Relaxed structures: ZnSe

The amount of Al in strained ZnSe was varied, by putting it in place of one Zn atom in cells of 36, 24 and 12 atoms. In each cell the atoms and the lattice normal to the strained plane relaxed.

Al substituting for Zn in ZnSe (P63mc), under +2% of biaxial strain in the (0001) plane, 5.56% Al, relaxed in PBE (GPAW):
{"group": "R3m", "cell": {"a": 12.393, "c": 19.657}, "sites": [["Al", "3a", 0, 0, 0.1131], ["Se", "3a", 0, 0, 0.318], ["Se", "3a", 0, 0, 0.6519], ["Se", "3a", 0, 0, 0.9876], ["Se", "9b", 0.1098, 0.2197, 0.1507], ["Se", "9b", 0.1105, 0.221, 0.8196], ["Se", "9b", 0.1108, 0.2217, 0.4847], ["Se", "18c", 0.0011, 0.3342, 0.3179], ["Zn", "3a", 0, 0, 0.445], ["Zn", "3a", 0, 0, 0.7785], ["Zn", "9b", 0.1075, 0.5538, 0.6134], ["Zn", "9b", 0.1105, 0.221, 0.6117], ["Zn", "9b", 0.1107, 0.2213, 0.2802], ["Zn", "18c", 0.004, 0.3362, 0.4446]]}

Al substituting for Zn in ZnSe (P63mc), under +2% of biaxial strain in the (0001) plane, 8.33% Al, relaxed in PBE (GPAW):
{"group": "P31m", "cell": {"a": 7.155, "c": 13.188}, "sites": [["Al", "1a", 0, 0, 0.9999], ["Se", "1a", 0, 0, 0.3132], ["Se", "1a", 0, 0, 0.8135], ["Se", "2b", "1/3", "2/3", 0.3103], ["Se", "2b", "1/3", "2/3", 0.8102], ["Se", "3c", 0, 0.3264, 0.061], ["Se", "3c", 0, 0.3331, 0.5611], ["Zn", "1a", 0, 0, 0.5035], ["Zn", "2b", "1/3", "2/3", 0.5017], ["Zn", "2b", "1/3", "2/3", 0.9976], ["Zn", "3c", 0, 0.3312, 0.2554], ["Zn", "3c", 0, 0.3377, 0.7493]]}

Al substituting for Zn in ZnSe (P63mc), under +2% of biaxial strain in the (0001) plane, 16.7% Al, relaxed in PBE (GPAW):
{"group": "P31m", "cell": {"a": 7.155, "c": 6.66}, "sites": [["Al", "1a", 0, 0, 0.996], ["Se", "1a", 0, 0, 0.3672], ["Se", "2b", "1/3", "2/3", 0.38], ["Se", "3c", 0, 0.6733, 0.8771], ["Zn", "2b", "1/3", "2/3", 0.0049], ["Zn", "3c", 0, 0.6651, 0.4953]]}
